Computed properties of SrAgZnSi2 (I-4m2)

The starting structure is a calculated one from the Open Quantum Materials Database.

How was it computed?
Structure relaxed by r2SCAN in our DFT code. Relaxed separately: the hybrid HSE06 (our DFT code).

Computing times, on virtual CPUs of a shared AMD EPYC server
Method | k-points | One run
r2SCAN (our DFT code) | 9×9×9 | 54 s on 1 CPU
SCAN (VASP) | 9×9×9 | not given
OFR2 (VASP) | 9×9×9 | not given
HSE12s (our DFT code) | 7×7×7 | 55 s on 4 CPUs
HSE06 (our DFT code) | 7×7×7 | 70 s on 4 CPUs
One run is the wall time to compute the 5-atom cell from scratch, at fixed geometry with those k-points, plus any analysis of its bands, orbitals and charges, which differs between methods.

The plasma energy is the unscreened one, from the bands' slopes on the Fermi surface, which was sampled on a fine grid of its own, and not on the k-mesh. It is not the plasmon's energy, which is shifted by transitions between bands. Among metals that have been measured, Drude fits to optical data mostly come within 10% of such values for simple and noble metals. They are up to about 40% lower for transition metals and their compounds, and lower still for strongly correlated ones. The mean over directions is a root mean square. The resistivity is only the part that phonons cause in a perfect, ordered crystal, by the Boltzmann equation with harmonic phonons and no thermal expansion. In tests, half of 74 compounds measured 1.1 to 2 times r2SCAN's value, or 1.2 to 2.1 times PBEsol's, in part from their defects. A quarter measured more, carbides often several times as much, and a few about a third less than was computed. The mean over directions is the inverse of the mean conductivity, and is near a polycrystal's value. HSE06 tends to make a metal's bands too wide and its moments too large, so a GGA is often nearer to measurement.

Where are the atoms?
data_SrAgZnSi2
_symmetry_space_group_name_H-M 'I-4m2'
_symmetry_Int_Tables_number 119
_cell_length_a 4.321
_cell_length_b 4.321
_cell_length_c 10.473
_cell_angle_alpha 90
_cell_angle_beta 90
_cell_angle_gamma 90
loop_
_atom_site_label
_atom_site_fract_x
_atom_site_fract_y
_atom_site_fract_z
Si1 0 0 0.387
Zn1 0 0.5 0.25
Sr1 0 0 0
Ag1 0.5 0 0.25

What does the calculation predict?
Property | r2SCAN | HSE06
Formation energy (eV/atom) | −0.345 | −0.308
Volume per atom (Å³) | 19.55 | 19.77
Resistivity from phonons at 300 K (mean over directions), in μΩ cm | 13.7 | n/a
Drude plasma energy (mean over directions), in eV | 4.79 | n/a

It has no band gap in r2SCAN. It has none in HSE12s or HSE06 either.

What is known of its stability?
At 0 K, r2SCAN finds no imaginary vibration in a supercell of 135 atoms.